Relaxed structures: MgCdZn6O8

The amount of Al in MgCdZn6O8 was varied, by putting it in place of one Zn atom (site 4 of 4) in cells of 48 and 16 atoms. In each cell the atoms and the lattice relaxed.

Al substituting for Zn (site 4 of 4) in MgCdZn6O8 (Cm), 5.56% Al, relaxed in PBEsol:
48
Lattice="-5.2641 0 5.6637 5.2971 0 5.6943 5.2806 9.8078 0.0153" pbc="T T T"
Zn 0.072 1.631 0.956
Zn 5.209 8.173 1.008
O 3.385 4.919 1.096
O 0.669 3.307 1.875
Zn 2.661 3.271 1.894
Zn 2.66 6.541 1.902
O 5.962 9.77 1.923
O -1.969 0.071 3.714
O 3.331 3.361 3.717
O 3.312 6.468 3.729
O 8.592 9.703 3.731
Zn 0.007 3.293 3.756
Zn 5.269 6.552 3.78
Zn 5.269 9.794 3.78
Mg -2.599 1.636 4.706
O 0.438 1.626 4.747
O 0.67 4.922 4.711
Mg 2.682 4.902 4.721
Cd 2.613 1.641 4.769
O 5.719 4.913 4.762
O 0.426 8.173 4.754
Cd 2.581 8.173 4.802
Mg 7.956 8.173 4.754
O 5.902 8.173 4.929
O -2.023 1.623 6.612
Zn 0.089 4.907 6.635
O 3.258 4.915 6.627
O 8.523 8.173 6.647
Zn -0.041 1.635 6.652
Zn 5.24 4.903 6.668
Al 5.356 8.173 6.663
O 3.402 1.62 6.775
O 3.567 8.173 6.765
O 5.915 6.668 7.507
O 5.915 9.679 7.507
Zn -2.603 0 7.558
O 0.686 3.231 7.554
Zn 2.678 3.267 7.573
Zn 2.678 6.539 7.573
O 0.698 6.577 7.587
Zn 7.957 9.805 7.596
Zn 0.002 0.02 9.448
Zn 0.024 3.246 9.435
O 3.348 3.177 9.396
O 3.327 6.643 9.395
Zn 5.282 6.519 9.463
O 0.686 1.617 10.39
Cd 2.63 4.898 10.448

Al substituting for Zn (site 4 of 4) in MgCdZn6O8 (Cm), 16.7% Al, relaxed in PBEsol:
16
Lattice="-5.3081 -3.2569 -0.0173 -5.3081 3.2569 -0.0173 -0.0189 -3.2569 -5.6574" pbc="T T T"
O -7.366 -1.628 -4.753
Al -5.251 -4.885 -4.709
Zn -5.387 -1.628 -4.703
O -1.731 -1.628 -4.578
O -4.681 -3.366 -3.866
O -4.681 0.109 -3.866
Zn -7.949 -3.257 -3.817
Zn -2.641 -3.256 -3.8
O -2.007 -0.088 -1.976
O -7.315 0.088 -1.993
Zn -5.358 -3.239 -1.921
Zn -5.358 -0.018 -1.921
Mg -2.639 -1.628 -0.963
O -4.9 1.628 -0.95
Cd -8.038 -1.628 -0.907
O -4.694 -1.628 -0.798
